Crystal record: Pb2Zn3Se3Te2 (R3m)

This crystal was derived from Cd2Zn3Se3Te2 (R3m; itself made from ZnSe by substitution) by replacing Cd by Pb.

Method
The geometry is from HSE06 (our DFT code, 420 eV cutoff) under symmetry constraints. Values from r2SCAN (our DFT code) follow a separate relaxation.

Computing times, on virtual CPUs of a shared AMD EPYC server
Method | k-points | One run
HSE06 (our DFT code) | 4×4×4 | 59 s on 4 CPUs
r2SCAN (our DFT code) | 7×7×7 | 3.2 min on 1 CPU
DD-PBE0+SOC (our DFT code) | 4×4×4 | 2.9 min on 12 CPUs
One run is the wall time to compute the 10-atom cell from scratch, at fixed geometry with those k-points, plus any analysis of its bands, orbitals and charges, which differs between methods. One run of DD-PBE0+SOC (our DFT code) leaves out the run for its permittivity. Semilocal runs correct the energies, forces and stresses of HSE06 (our DFT code) for a coarse k-mesh, and a single run's time leaves them out.

A machine-learned potential finds that this structure, once disturbed, distorts and gains at least 60 meV per atom. Spin-orbit coupling is left out of the properties listed below, though the crystal holds Pb and Te. The HSE06 k-mesh is coarse, which can put its gap about 0.05 eV off.

Properties
Method | Band gap (eV) | Formation energy (eV/atom) | Volume per atom (Å³) | Harmonic-mean electron mass (m_e)
HSE06 | 0.98 | −0.534 | 31.23 | n/a
r2SCAN | 0.51 | −0.527 | 30.81 | 0.605

In HSE06 the gap is indirect. Local-orbital vdW-DF-cx in the program SIESTA disagrees on the formation energy, giving −0.325 eV/atom. PBEsol in our DFT code disagrees on the formation energy, giving −0.359 eV/atom. mBJ in the program VASP has no result, as it failed a test of convergence.

Stability
At 0 K, HSE06 finds a vibration that is very soft or unstable.

Structure
The crystal is trigonal (R3m). Its primitive cell in JSON:
{"lattice_angstrom": [[0.5069, -3.6166, -2.1085], [0.0, 0.0, -4.2169], [19.9115, 4.0198, 2.1085]], "species": ["Zn", "Zn", "Zn", "Se", "Se", "Se", "Pb", "Pb", "Te", "Te"], "fractional": [[0.0049, 0.0049, 0.0148], [0.1899, 0.1899, 0.5698], [0.8047, 0.8047, 0.414], [0.8471, 0.8471, 0.5413], [0.4605, 0.4605, 0.3815], [0.0472, 0.0472, 0.1416], [0.5981, 0.5981, 0.7942], [0.4049, 0.4049, 0.2147], [0.6567, 0.6567, 0.9702], [0.236, 0.236, 0.7079]]}